Relaxed structures: Hf4ZrCN4

One point defect at a time was put into Hf4ZrCN4: C vacancy; C interstitial. The perfect cell has 50 atoms. Its lattice was held, and the atoms relaxed.

A neutral C vacancy in Hf4ZrCN4 (I4mm), 50-atom cell, relaxed in r2SCAN:
{"group": "I4", "cell": {"a": 7.204, "c": 22.856}, "sites": [["C", "8c", 0.0989, 0.3014, 0.3998], ["Hf", "2a", 0, 0, 0.0027], ["Hf", "2a", 0, 0, 0.4001], ["Hf", "2a", 0, 0, 0.6016], ["Hf", "2a", 0, 0, 0.7955], ["Hf", "8c", 0.0991, 0.2997, 0.1], ["Hf", "8c", 0.1003, 0.301, 0.301], ["Hf", "8c", 0.101, 0.3014, 0.4985], ["Hf", "8c", 0.1043, 0.3055, 0.9001], ["N", "2a", 0, 0, 0.0986], ["N", "2a", 0, 0, 0.2998], ["N", "2a", 0, 0, 0.502], ["N", "2a", 0, 0, 0.6995], ["N", "8c", 0.1007, 0.3, 0.1995], ["N", "8c", 0.1008, 0.2999, 0.5989], ["N", "8c", 0.1011, 0.3003, 0.8003], ["N", "8c", 0.1011, 0.3016, 0.0017], ["Zr", "2a", 0, 0, 0.1988], ["Zr", "8c", 0.0992, 0.3, 0.7005]]}

A neutral C vacancy in Hf4ZrCN4 (I4mm), 50-atom cell, relaxed in PBEsol:
{"group": "I4", "cell": {"a": 7.163, "c": 22.704}, "sites": [["C", "8c", 0.0988, 0.3016, 0.3999], ["Hf", "2a", 0, 0, 0.0032], ["Hf", "2a", 0, 0, 0.4001], ["Hf", "2a", 0, 0, 0.6014], ["Hf", "2a", 0, 0, 0.7956], ["Hf", "8c", 0.0996, 0.3003, 0.0999], ["Hf", "8c", 0.1002, 0.3009, 0.3006], ["Hf", "8c", 0.1007, 0.3011, 0.499], ["Hf", "8c", 0.1045, 0.3058, 0.9001], ["N", "2a", 0, 0, 0.0989], ["N", "2a", 0, 0, 0.2998], ["N", "2a", 0, 0, 0.5016], ["N", "2a", 0, 0, 0.6997], ["N", "8c", 0.1006, 0.3, 0.1995], ["N", "8c", 0.1007, 0.3005, 0.0011], ["N", "8c", 0.1007, 0.2997, 0.8004], ["N", "8c", 0.1007, 0.2999, 0.5992], ["Zr", "2a", 0, 0, 0.1989], ["Zr", "8c", 0.0996, 0.3003, 0.7005]]}

A neutral C interstitial in Hf4ZrCN4 (I4mm), 50-atom cell, relaxed in r2SCAN:
51
Lattice="6.4435 3.2218 0 3.2218 -6.4435 0 -4.8326 1.6109 -11.4278" pbc="T T T"
N 1.642 -1.471 -9.278
Zr -0.105 -3.186 -9.244
N -1.645 -1.626 -9.172
N 4.829 -1.596 -9.172
Zr -3.207 -0.012 -9.154
Zr -0.032 -0.028 -9.168
C -1.609 1.629 -9.157
N 1.611 1.589 -9.16
Zr 0.127 3.233 -9.228
Zr 3.205 0.024 -9.142
N 1.613 -3.677 -8.283
Hf 1.597 -1.821 -6.99
Hf 4.852 -1.624 -6.86
Hf 1.61 1.567 -6.87
Hf 4.829 1.597 -6.878
N 0.052 -0.081 -6.832
N 3.192 -0.077 -6.844
Hf -1.601 1.461 -6.757
N 3.205 3.172 -6.811
N -0.166 -3.237 -6.709
N 3.394 -3.239 -6.718
N 1.617 -1.662 -4.665
N 1.613 -4.891 -4.583
N 4.834 -1.644 -4.601
Hf 3.215 -0.05 -4.57
N 1.618 1.572 -4.61
N 4.819 1.569 -4.61
Hf 3.218 -3.257 -4.539
Hf 0.032 -0.057 -4.547
Hf 6.443 -0.023 -4.529
Hf 3.205 3.18 -4.536
C 3.224 -3.242 -2.296
C 6.447 -3.244 -2.3
Hf 1.612 -1.634 -2.296
Hf 4.828 -1.629 -2.304
Hf 8.055 -1.631 -2.305
C -0.001 -0.027 -2.307
C 3.222 -0.017 -2.317
C 6.44 -0.023 -2.294
Hf 1.613 1.585 -2.308
Hf 4.832 1.589 -2.3
Hf 3.209 -3.193 -0.058
Hf 0.012 0.012 -0.078
Hf 6.461 -0.013 -0.051
N 4.817 -4.823 -0.05
Hf 6.427 -3.228 -0.048
N 1.591 -1.614 -0.029
N 4.849 -1.607 -0.033
N 8.051 -1.618 -0.02
Hf 3.216 -0.033 -0.047
N 4.847 1.616 -0.04

A neutral C interstitial in Hf4ZrCN4 (I4mm), 50-atom cell, relaxed in PBEsol:
51
Lattice="6.4072 3.2036 0 3.2036 -6.4072 0 -4.8054 1.6018 -11.3518" pbc="T T T"
Zr -0.112 -3.159 -9.186
N 1.625 -1.469 -9.208
Zr 0.133 3.223 -9.168
N -1.637 -1.603 -9.105
N 4.807 -1.582 -9.111
Zr -3.197 -0.009 -9.094
Zr -0.024 -0.018 -9.108
Zr 3.189 0.021 -9.089
C -1.601 1.632 -9.08
N 1.606 1.581 -9.099
N 1.602 -3.644 -8.225
Hf 1.594 -1.807 -6.939
Hf 4.826 -1.621 -6.817
N 0.048 -0.09 -6.798
N 3.173 -0.079 -6.809
Hf 1.6 1.555 -6.825
Hf 4.795 1.581 -6.826
N 3.189 3.152 -6.778
N -0.158 -3.221 -6.68
N 3.367 -3.229 -6.686
Hf -1.59 1.453 -6.7
N 1.607 -1.657 -4.628
N 4.807 -1.638 -4.567
N 1.607 1.559 -4.574
N 4.795 1.557 -4.574
N 1.603 -4.865 -4.538
Hf 3.203 -3.241 -4.515
Hf 0.03 -0.059 -4.527
Hf 3.197 -0.051 -4.549
Hf 6.405 -0.028 -4.508
Hf 3.186 3.158 -4.517
C 3.205 -3.224 -2.281
C 6.41 -3.227 -2.286
Hf 1.603 -1.625 -2.281
Hf 4.802 -1.621 -2.287
Hf 8.01 -1.624 -2.287
C 0 -0.028 -2.293
C 3.203 -0.018 -2.301
C 6.405 -0.024 -2.28
Hf 1.604 1.576 -2.292
Hf 4.805 1.579 -2.287
N 4.789 -4.795 -0.052
Hf 0.01 0.009 -0.066
Hf 3.192 -3.176 -0.048
Hf 6.394 -3.21 -0.04
N 1.588 -1.602 -0.028
N 4.816 -1.597 -0.031
N 8.005 -1.606 -0.02
Hf 3.198 -0.021 -0.041
Hf 6.421 -0.012 -0.04
N 4.82 1.606 -0.043
